Crystal record: Zr4TiVPd2 (Pm)

Zr4TiVPd2 was modelled from Ti5VPd2 (P-4m2) by replacing 80% of the Ti by Zr in an ordered pattern.

We optimised the atoms and lattice with plane-wave PBEsol in VASP, keeping the symmetry. We then ran r2SCAN (VASP) on the result. For comparison we relaxed it with the machine-learned potential MACE-MPA-0.

Computing times, on virtual CPUs of a shared Intel Xeon server
Method | k-points | One run
PBEsol (VASP) | 7×7×7 | 2.1 min on 4 CPUs
r2SCAN (VASP) | 7×7×7 | 3.8 min on 4 CPUs
MACE-MPA-0 | n/a | under 1 s on 1 CPU
One run is the wall time to compute the 8-atom cell from scratch, at fixed geometry with those k-points, plus any analysis of its bands, orbitals and charges, which differs between methods.

The density of states is a broadened average over interpolated bands, and can be 20% or more from the value at the Fermi level itself.

Monoclinic, Pm (No. 6), with a = 5.172 Å, b = 5.319 Å, c = 5.236 Å, β = 90.5°
Zr 1a (0.995, 0, 0.996), 2c (0.259, 0.248, 0.507), 1b (0.743, 1/2, 0.242)
Ti 1b (0.744, 1/2, 0.752)
V 1a (0.499, 0, 0.996)
Pd 1a (0.753, 0, 0.500), 1b (0.248, 1/2, 0.001)

At 0 K, MACE-MPA-0 finds a vibration that is very soft or unstable. Its PBEsol energy of mixing from Ti5VPd2 and Zr5VPd2 in the P-4m2 structure is +12 meV/atom.

Property | PBEsol | MACE-MPA-0 | r2SCAN
Formation energy (eV/atom) | −0.254 | −0.234 | n/a
Volume per atom (Å³) | 18.00 | 19.01 | n/a
Bulk modulus (GPa) | n/a | 118 | n/a
Density of states within 0.4 eV of E_F (states/eV per atom) | 1.17 | n/a | 1.07

It has no band gap in PBEsol, and the states at the Fermi level are mainly Zr d and V d.